Cubic Co2AlGe from first principles

The starting structure is a calculated one from the Alexandria database (agm002134546).

How was it computed?
r2SCAN: meta-GGA DFT (VASP), gave the structure
HSE06: hybrid DFT (VASP), at the r2SCAN geometry
PBEsol: plane-wave DFT (VASP), relaxed for itself

Computing times, on virtual CPUs of a shared Intel Xeon server
Method | k-points | One run
r2SCAN (VASP) | 11×11×11 | not given
r2SCAN (GPAW) | 11×11×11 | 2.6 min on 2 CPUs
PBEsol (VASP) | 11×11×11 | not given
r2SCAN+SOC (VASP) | 11×11×11 | not given
rSCAN (GPAW) | 11×11×11 | 2.7 min on 2 CPUs
HSE06 (VASP) | 10×10×10 | not given
RPA@PBEsol (VASP) | n/a | not given
PBEsol+DMFT (w2dynamics) | 18×18×18 | not given
One run is the wall time to compute the 4-atom cell from scratch, at fixed geometry with those k-points, plus any analysis of its bands, orbitals and charges, which differs between methods. HSE06 (VASP) takes its exact exchange from every second k-point along each axis. The RPA's time for a cell covers about twenty starts of its program, on the primitive cell and several k-meshes, which count as one run. DMFT's k-points and times are for primitive cells, which can have fewer atoms, and one run covers its bands and all the iterations of its loop.

r2SCAN tends to overstate a metal's moments. HSE06 tends to make a metal's bands too wide and its moments too large, so a GGA is often nearer to measurement. The density of states is a broadened average over interpolated bands, and can be 20% or more from the value at the Fermi level itself. Bulk Co2AlGe was computed with parallel spins. At its relaxed geometry under PBEsol, the lower of two antiparallel starts ends about 35 meV per magnetic atom higher, and no other order was tried. That test may not hold for r2SCAN, which finds much larger moments.

Where are the atoms?
The crystal is cubic, Fm-3m (No. 225), with a = 5.684 Å. Its sites are Al 4a (0, 0, 0); Co 8c (1/4, 1/4, 1/4); Ge 4b (0, 0, 1/2).

What does the calculation predict?
Property | Method and value
Formation energy (eV/atom) | r2SCAN gives −0.308, PBEsol gives −0.409
Spin moment per atom (μB) | r2SCAN gives 0.33, HSE06 gives 0.40, PBEsol gives 0.29
Volume per atom (Å³) | r2SCAN gives 11.48, PBEsol gives 11.41
Bulk modulus (GPa) | r2SCAN gives 198, PBEsol gives 199
Density of states at E_F (states/eV per atom) | r2SCAN gives 0.27, HSE06 gives 0.21, PBEsol gives 0.39

It has no band gap in r2SCAN, and the states at the Fermi level are mainly Co d. It has none in HSE06 either. All-electron LDA in the program FLEUR disagrees on the density of states at E_F, giving 0.58 states/eV per atom. Dynamical mean-field theory (PBEsol+DMFT in w2dynamics; U = 7.3 eV and J = 0.88 eV on Co d) describes the paramagnet at 600 K. Such results depend on U and J. The paramagnet is a Fermi liquid. It has a mass enhancement of 1.6 and no large unscreened d moment.

What is known of its stability?
At 0 K, PBEsol finds no imaginary vibration at the zone centre. The RPA's numerical error is about 5 meV per atom in a crystal with a clear gap and 15 in one without (40 in a magnetic metal), or at times three times that, so it doesn't resolve smaller differences. Its formation energies count from magnetic elements whose own energies can be 0.1 to 0.2 eV per atom off. In RPA@PBEsol (VASP), at the r2SCAN geometry and so with some strain energy, this crystal's formation energy from the elements is −0.237 eV/atom.